Crystal record: Sr2CaV2O8 (Cm)

This crystal was derived from Ca3V2O8 (C2/m) by replacing 66.7% of the Ca by Sr in an ordered pattern.

How was it computed?
VASP relaxed the cell in HSE06, with PBE PAW potentials (O, Ca_sv, V_sv, Sr_sv), a 520 eV cutoff, Gaussian smearing of 0.02 eV, 25% exact exchange screened at 0.2 1/Å, and energies, forces and stresses corrected to twice the k-points along each axis by r2SCAN's change. A copy was also relaxed with r2SCAN (VASP).

Computing times, on virtual CPUs of a shared Intel Xeon server
Method | k-points | One run
HSE06 (VASP) | 3×3×3 | 13 min on 16 CPUs
r2SCAN (VASP) | 5×5×4 | 5.7 min on 2 CPUs
mBJ (VASP) | 5×5×4 | 26 min on 2 CPUs
CAM-B3LYP (VASP) | 3×3×2 | 5.6 min on 12 CPUs
HSE06+BSE (VASP) | 5×5×4 | 22 min on 16 CPUs
One run is the wall time to compute the 13-atom cell from scratch, at fixed geometry with those k-points, plus any analysis of its bands, orbitals and charges, which differs between methods. Semilocal runs correct the energies, forces and stresses of HSE06 (VASP) for a coarse k-mesh, and a single run's time leaves them out. The time of a method with +BSE in its name includes its semilocal bands and screening, but not the run whose gap it borrows.

The HSE06 k-mesh is coarse, which can put its gap about 0.05 eV off.

Where are the atoms?
{"space_group": "Cm (No. 8)", "abc_angstrom": [9.865, 5.573, 7.243], "angles": [90, 115.5, 90], "sites": [["O", "2a", 0.2728, 0, 0.3161], ["O", "2a", 0.743, 0, 0.7079], ["O", "2a", 0.3112, 0, 0.9582], ["O", "2a", 0.6644, 0, 0.0361], ["O", "4b", 0.0131, 0.2513, 0.3013], ["O", "4b", 0.4983, 0.2556, 0.6903], ["Sr", "2a", 0.013, 0, 0.0003], ["Ca", "2a", 0.1746, 0, 0.6002], ["Sr", "2a", 0.7961, 0, 0.4002], ["V", "2a", 0.4023, 0, 0.2166], ["V", "2a", 0.5999, 0, 0.7811]]}

What does the calculation predict?
Band gap (eV): HSE06 gives 5.28, r2SCAN gives 3.95
Formation energy (eV/atom): HSE06 gives −2.968, r2SCAN gives −3.133
Volume per atom (Å³): HSE06 gives 13.82, r2SCAN gives 13.73

In HSE06 the gap is indirect. CAM-B3LYP typically makes a semiconductor's gap 2.5 eV too wide. The hybrid CAM-B3LYP in the program VASP disagrees on the band gap, giving 8.49 eV. Excitons were added by the Bethe-Salpeter equation (HSE06+BSE, in VASP), on PBEsol bands moved rigidly to the gap of HSE06. In tests, such excitons' binding energies lay up to 35% above those of published calculations. The ions are held still. In a polar crystal their screening weakens the real binding, at times severalfold if it is well under 1 eV. The equation's k-mesh and limited bands can put its refractive index 5% off, or 10% near the absorption edge. HSE06's gap is often 1 to 3 eV too narrow in a wide-gap crystal, and about 1 eV in a thin film, which puts the excitons too low by as much, and an index up to 15% too high. In HSE06+BSE, the lowest direct exciton's binding energy is 1.92 eV, the lowest bright exciton's energy is 3.96 eV and the mean refractive index at 589 nm is 2.01. The binding energy counts from the smallest direct gap, and that exciton is dark or weak.

What is known of its stability?
At 0 K, the machine-learned potential PET-OMat-S finds it unstable, with imaginary vibration at the zone centre (down to 85i cm⁻¹). Its HSE06 energy of mixing from Ca3V2O8 and Sr3V2O8 in the C2/m structure is +7 meV/atom.